Relaxed structures: Ni3Te2

Films of Ni3Te2 with (010) faces were cut to different thicknesses. Each has the bulk's composition, and bare surfaces. The in-plane lattice was held at the bulk's, and all atoms relaxed.

Ni3Te2 (P21/m), relaxed in PBEsol (VASP):
{"group": "P2_1/m", "cell": {"a": 6.014, "b": 3.746, "c": 7.425, "beta": 91.76}, "sites": [["Ni", "2e", 0.0057, 0.25, 0.1226], ["Ni", "2e", 0.0078, 0.75, 0.3706], ["Ni", "2e", 0.2899, 0.75, 0.6359], ["Te", "2e", 0.2836, 0.25, 0.8823], ["Te", "2e", 0.2881, 0.25, 0.3824]]}

The (010) surface of Ni3Te2 (P21/m), 3.7 Å film, relaxed in PBEsol (VASP):
10
Lattice="7.425 0.0001 0 -0.1848 6.0114 0 0 0 14.873" pbc="T T F"
Te 2.697 1.826 5.979
Te 6.423 1.428 6.234
Ni 4.188 5.984 6.52
Ni 1.09 0.373 6.995
Ni 2.747 3.978 7.183
Ni 4.493 2.034 7.69
Ni 6.151 5.638 7.877
Ni 3.052 0.027 8.353
Te 0.818 4.583 8.639
Te 4.543 4.185 8.894

The (010) surface of Ni3Te2 (P21/m), 5.6 Å film, relaxed in PBEsol (VASP):
15
Lattice="7.425 0.0001 0 -0.1848 6.0114 0 0 0 16.7459" pbc="T T F"
Te 2.732 1.773 6.218
Te 6.47 1.387 6.312
Ni 4.485 0.045 6.646
Ni 2.521 4.284 6.929
Ni 1.036 0.252 7.094
Ni 2.995 0.446 8.373
Ni 5.082 1.808 8.373
Te 0.556 4.048 8.373
Te 4.467 4.15 8.373
Ni 6.238 5.805 8.373
Ni 1.036 0.252 9.651
Ni 2.521 4.284 9.817
Ni 4.485 0.045 10.1
Te 6.47 1.387 10.434
Te 2.732 1.773 10.527

The (010) surface of Ni3Te2 (P21/m), 7.5 Å film, relaxed in PBEsol (VASP):
20
Lattice="7.425 0.0001 0 -0.1848 6.0114 0 0 0 18.6189" pbc="T T F"
Te 2.724 1.759 6.275
Te 6.418 1.626 6.485
Ni 4.511 0.137 6.719
Ni 2.572 4.234 6.842
Ni 0.937 0.256 6.894
Te 0.634 4.231 8.314
Te 4.497 4.233 8.339
Ni 2.801 0.192 8.393
Ni 6.281 5.977 8.445
Ni 4.755 1.785 8.6
Ni 2.485 4.226 10.019
Ni 0.959 0.034 10.174
Ni 4.439 5.82 10.226
Te 2.744 1.779 10.28
Te 6.606 1.78 10.305
Ni 6.303 5.755 11.725
Ni 4.668 1.777 11.777
Ni 2.729 5.875 11.9
Te 0.822 4.385 12.133
Te 4.516 4.252 12.344
